Relaxed structures: Hf2WMo3N6

A uniaxial stress strained Hf2WMo3N6 along [0001]. Positive strain is tensile. The atoms and the rest of the lattice relaxed, so that the only stress is the imposed one.

Hf2WMo3N6 (P3m1), unstable to distortion according to a learned potential, relaxed in r2SCAN (VASP):
{"group": "P3m1", "cell": {"a": 2.925, "c": 17.176}, "sites": [["Hf", "1a", 0, 0, 0.6632], ["Hf", "1a", 0, 0, 0.835], ["Mo", "1a", 0, 0, 0.1699], ["Mo", "1a", 0, 0, 0.3323], ["Mo", "1a", 0, 0, 0.4952], ["N", "1b", "1/3", "2/3", 0.2504], ["N", "1b", "1/3", "2/3", 0.5781], ["N", "1b", "1/3", "2/3", 0.9225], ["N", "1c", "2/3", "1/3", 0.0862], ["N", "1c", "2/3", "1/3", 0.4131], ["N", "1c", "2/3", "1/3", 0.749], ["W", "1a", 0, 0, 0.005]]}

Hf2WMo3N6 (P3m1), unstable to distortion according to a learned potential, relaxed in PBEsol (VASP):
{"group": "P3m1", "cell": {"a": 2.901, "c": 17.128}, "sites": [["Hf", "1a", 0, 0, 0.6631], ["Hf", "1a", 0, 0, 0.8351], ["Mo", "1a", 0, 0, 0.17], ["Mo", "1a", 0, 0, 0.3321], ["Mo", "1a", 0, 0, 0.4948], ["N", "1b", "1/3", "2/3", 0.2505], ["N", "1b", "1/3", "2/3", 0.5759], ["N", "1b", "1/3", "2/3", 0.9241], ["N", "1c", "2/3", "1/3", 0.0871], ["N", "1c", "2/3", "1/3", 0.4126], ["N", "1c", "2/3", "1/3", 0.7491], ["W", "1a", 0, 0, 0.0055]]}

Hf2WMo3N6 (P3m1), -1.6% uniaxial strain along [0001], relaxed in r2SCAN (VASP):
{"group": "P3m1", "cell": {"a": 2.941, "c": 16.898}, "sites": [["Hf", "1a", 0, 0, 0.663], ["Hf", "1a", 0, 0, 0.8352], ["Mo", "1a", 0, 0, 0.1699], ["Mo", "1a", 0, 0, 0.3322], ["Mo", "1a", 0, 0, 0.4949], ["N", "1b", "1/3", "2/3", 0.2505], ["N", "1b", "1/3", "2/3", 0.5787], ["N", "1b", "1/3", "2/3", 0.922], ["N", "1c", "2/3", "1/3", 0.0861], ["N", "1c", "2/3", "1/3", 0.4133], ["N", "1c", "2/3", "1/3", 0.749], ["W", "1a", 0, 0, 0.0052]]}

Hf2WMo3N6 (P3m1), -1.6% uniaxial strain along [0001], relaxed in PBEsol (VASP):
{"group": "P3m1", "cell": {"a": 2.915, "c": 16.854}, "sites": [["Hf", "1a", 0, 0, 0.663], ["Hf", "1a", 0, 0, 0.8352], ["Mo", "1a", 0, 0, 0.17], ["Mo", "1a", 0, 0, 0.3321], ["Mo", "1a", 0, 0, 0.4946], ["N", "1b", "1/3", "2/3", 0.2506], ["N", "1b", "1/3", "2/3", 0.5764], ["N", "1b", "1/3", "2/3", 0.9237], ["N", "1c", "2/3", "1/3", 0.087], ["N", "1c", "2/3", "1/3", 0.4128], ["N", "1c", "2/3", "1/3", 0.7491], ["W", "1a", 0, 0, 0.0056]]}

Hf2WMo3N6 (P3m1), -0.8% uniaxial strain along [0001], relaxed in r2SCAN (VASP):
{"group": "P3m1", "cell": {"a": 2.933, "c": 17.035}, "sites": [["Hf", "1a", 0, 0, 0.6631], ["Hf", "1a", 0, 0, 0.8351], ["Mo", "1a", 0, 0, 0.1699], ["Mo", "1a", 0, 0, 0.3322], ["Mo", "1a", 0, 0, 0.495], ["N", "1b", "1/3", "2/3", 0.2505], ["N", "1b", "1/3", "2/3", 0.5784], ["N", "1b", "1/3", "2/3", 0.9222], ["N", "1c", "2/3", "1/3", 0.0862], ["N", "1c", "2/3", "1/3", 0.4132], ["N", "1c", "2/3", "1/3", 0.749], ["W", "1a", 0, 0, 0.0051]]}

Hf2WMo3N6 (P3m1), -0.8% uniaxial strain along [0001], relaxed in PBEsol (VASP):
{"group": "P3m1", "cell": {"a": 2.908, "c": 16.991}, "sites": [["Hf", "1a", 0, 0, 0.6631], ["Hf", "1a", 0, 0, 0.8352], ["Mo", "1a", 0, 0, 0.17], ["Mo", "1a", 0, 0, 0.3321], ["Mo", "1a", 0, 0, 0.4947], ["N", "1b", "1/3", "2/3", 0.2505], ["N", "1b", "1/3", "2/3", 0.5761], ["N", "1b", "1/3", "2/3", 0.9239], ["N", "1c", "2/3", "1/3", 0.0871], ["N", "1c", "2/3", "1/3", 0.4127], ["N", "1c", "2/3", "1/3", 0.7491], ["W", "1a", 0, 0, 0.0056]]}

Hf2WMo3N6 (P3m1), +0.8% uniaxial strain along [0001], relaxed in r2SCAN (VASP):
{"group": "P3m1", "cell": {"a": 2.918, "c": 17.31}, "sites": [["Hf", "1a", 0, 0, 0.6633], ["Hf", "1a", 0, 0, 0.8349], ["Mo", "1a", 0, 0, 0.1698], ["Mo", "1a", 0, 0, 0.3323], ["Mo", "1a", 0, 0, 0.4953], ["N", "1b", "1/3", "2/3", 0.2504], ["N", "1b", "1/3", "2/3", 0.5779], ["N", "1b", "1/3", "2/3", 0.9228], ["N", "1c", "2/3", "1/3", 0.0863], ["N", "1c", "2/3", "1/3", 0.4131], ["N", "1c", "2/3", "1/3", 0.749], ["W", "1a", 0, 0, 0.0049]]}

Hf2WMo3N6 (P3m1), +0.8% uniaxial strain along [0001], relaxed in PBEsol (VASP):
{"group": "P3m1", "cell": {"a": 2.895, "c": 17.266}, "sites": [["Hf", "1a", 0, 0, 0.6632], ["Hf", "1a", 0, 0, 0.835], ["Mo", "1a", 0, 0, 0.17], ["Mo", "1a", 0, 0, 0.3321], ["Mo", "1a", 0, 0, 0.4948], ["N", "1b", "1/3", "2/3", 0.2504], ["N", "1b", "1/3", "2/3", 0.5756], ["N", "1b", "1/3", "2/3", 0.9244], ["N", "1c", "2/3", "1/3", 0.0872], ["N", "1c", "2/3", "1/3", 0.4126], ["N", "1c", "2/3", "1/3", 0.7491], ["W", "1a", 0, 0, 0.0055]]}

Hf2WMo3N6 (P3m1), +1.6% uniaxial strain along [0001], relaxed in r2SCAN (VASP):
{"group": "P3m1", "cell": {"a": 2.912, "c": 17.447}, "sites": [["Hf", "1a", 0, 0, 0.6634], ["Hf", "1a", 0, 0, 0.8349], ["Mo", "1a", 0, 0, 0.1699], ["Mo", "1a", 0, 0, 0.3324], ["Mo", "1a", 0, 0, 0.4955], ["N", "1b", "1/3", "2/3", 0.2503], ["N", "1b", "1/3", "2/3", 0.5775], ["N", "1b", "1/3", "2/3", 0.923], ["N", "1c", "2/3", "1/3", 0.0863], ["N", "1c", "2/3", "1/3", 0.4129], ["N", "1c", "2/3", "1/3", 0.749], ["W", "1a", 0, 0, 0.0049]]}

Hf2WMo3N6 (P3m1), +1.6% uniaxial strain along [0001], relaxed in PBEsol (VASP):
{"group": "P3m1", "cell": {"a": 2.889, "c": 17.403}, "sites": [["Hf", "1a", 0, 0, 0.6633], ["Hf", "1a", 0, 0, 0.835], ["Mo", "1a", 0, 0, 0.17], ["Mo", "1a", 0, 0, 0.3322], ["Mo", "1a", 0, 0, 0.4949], ["N", "1b", "1/3", "2/3", 0.2503], ["N", "1b", "1/3", "2/3", 0.5753], ["N", "1b", "1/3", "2/3", 0.9247], ["N", "1c", "2/3", "1/3", 0.0872], ["N", "1c", "2/3", "1/3", 0.4124], ["N", "1c", "2/3", "1/3", 0.7492], ["W", "1a", 0, 0, 0.0055]]}

Hf2WMo3N6 (P3m1), +1.6% uniaxial strain along [0001], other dimensions held, relaxed in r2SCAN (VASP):
{"group": "P3m1", "cell": {"a": 2.925, "c": 17.447}, "sites": [["Hf", "1a", 0, 0, 0.6633], ["Hf", "1a", 0, 0, 0.8349], ["Mo", "1a", 0, 0, 0.1699], ["Mo", "1a", 0, 0, 0.3323], ["Mo", "1a", 0, 0, 0.4954], ["N", "1b", "1/3", "2/3", 0.2503], ["N", "1b", "1/3", "2/3", 0.5777], ["N", "1b", "1/3", "2/3", 0.923], ["N", "1c", "2/3", "1/3", 0.0862], ["N", "1c", "2/3", "1/3", 0.4129], ["N", "1c", "2/3", "1/3", 0.749], ["W", "1a", 0, 0, 0.005]]}

Hf2WMo3N6 (P3m1), +1.6% uniaxial strain along [0001], other dimensions held, relaxed in PBEsol (VASP):
{"group": "P3m1", "cell": {"a": 2.901, "c": 17.403}, "sites": [["Hf", "1a", 0, 0, 0.6632], ["Hf", "1a", 0, 0, 0.835], ["Mo", "1a", 0, 0, 0.17], ["Mo", "1a", 0, 0, 0.3321], ["Mo", "1a", 0, 0, 0.4948], ["N", "1b", "1/3", "2/3", 0.2504], ["N", "1b", "1/3", "2/3", 0.5754], ["N", "1b", "1/3", "2/3", 0.9247], ["N", "1c", "2/3", "1/3", 0.0872], ["N", "1c", "2/3", "1/3", 0.4124], ["N", "1c", "2/3", "1/3", 0.7491], ["W", "1a", 0, 0, 0.0055]]}
